Cubic Na4Cd4As3P from first principles

This crystal was built from NaCdAs (F-43m) by replacing 25% of the As by P in an ordered pattern.

PBEsol: plane-wave DFT (GPAW), gave the structure
HSE06: hybrid DFT (VASP), relaxed for itself
PET-MAD-S 1.6: machine-learned potential, relaxed for itself
mTASK: meta-GGA DFT (VASP), at the PBEsol geometry

Computing times, on virtual CPUs of a shared Intel Xeon server
Method | k-points | One run
PBEsol (GPAW) | 4×4×4 | 71 s on 2 CPUs
mTASK (VASP) | 4×4×4 | not given
LC-ωPBE (VASP) | 2×2×2 | not given
HSE06 (VASP) | 3×3×3 | not given
PET-MAD-S 1.6 | n/a | under 1 s on 1 CPU
One run is the wall time to compute the 12-atom cell from scratch, at fixed geometry with those k-points, plus any analysis of its bands, orbitals and charges, which differs between methods. Semilocal runs correct the energies, forces and stresses of HSE06 (VASP) for a coarse k-mesh, and a single run's time leaves them out.

The formation energy's elemental references include orthorhombic P. mTASK is a more strongly nonlocal form of the meta-GGA TASK, made for the gaps of low-dimensional materials. The HSE06 k-mesh is coarse, which can put its gap about 0.1 eV off.

Cubic, P-43m (No. 215), with a = 6.464 Å
Na 4e (0.252, 0.252, 0.252)
P 1b (1/2, 1/2, 1/2)
As 3d (0, 0, 1/2)
Cd 4e (0.253, 0.253, 0.747)

At 0 K, PBEsol finds no imaginary vibration at the zone centre.

Property | PBEsol | HSE06 | PET-MAD-S 1.6 | mTASK
Band gap (eV) | 0.00 | 0.36 | n/a | 0.87
Formation energy (eV/atom) | −0.311 | −0.411 | −0.471 | n/a
Volume per atom (Å³) | 22.51 | 23.02 | 22.76 | n/a
Bulk modulus (GPa) | 46 | n/a | 45 | n/a
Harmonic-mean electron mass (m_e) | n/a | 0.029 | n/a | 0.066
Harmonic-mean hole mass (m_e) | n/a | 0.08 | n/a | 0.16
Shear modulus (GPa) | 27 | n/a | 27 | n/a
Debye temperature from elasticity (K) | 273 | n/a | 277 | n/a

It has no band gap in PBEsol. LC-ωPBE typically makes a semiconductor's gap 4.5 eV too wide. The hybrid LC-ωPBE in the program VASP disagrees on the band gap, giving 4.69 eV.